Crystal record: YGaBN3 (Cm)

YGaBN3 was derived from InAlBN3 (Cm; itself made from BN by substitution) by replacing Al by Ga, then replacing In by Y.

How was it computed?
VASP relaxed the cell in PBEsol, with PBE PAW potentials (B, N, Ga_d, Y_sv), a 520 eV cutoff, Gaussian smearing of 0.1 eV.

Computing times, on virtual CPUs of a shared server
Method | k-points | One run
PBEsol (VASP) | 13×13×10 | 2.9 min on 12 CPUs
One run is the wall time to compute the 6-atom cell from scratch, at fixed geometry with those k-points, plus any analysis of its bands, orbitals and charges, which differs between methods.

A machine-learned potential finds that this structure, once disturbed, distorts and gains at least 287 meV per atom.

Where are the atoms?
The crystal is monoclinic (Cm). Its primitive cell in fractional coordinates:
a, b, c = 5.476, 5.476, 4.446 Å; α, β, γ = 114.92°, 114.92°, 33.12°
B 0.6625 0.6625 0.6413
N 0.5402 0.5402 0.2896
N 0.8134 0.8134 0.6605
N 0.1426 0.1426 0.8205
Ga 0.0096 0.0096 0.0103
Y 0.3317 0.3317 0.3276

Y has 4 N at 2.22 to 2.27 Å; Ga has 4 N at 1.92 to 1.96 Å; B has 4 N at 1.53 to 1.81 Å.

What does the calculation predict?
Property | PBEsol
Band gap (eV) | 0.94
Formation energy (eV/atom) | −0.789
Volume per atom (Å³) | 10.91

In PBEsol the gap is direct; the valence edge is mainly N p. The machine-learned potential MACE-MPA-0 has no result, as it relaxes the crystal to another structure.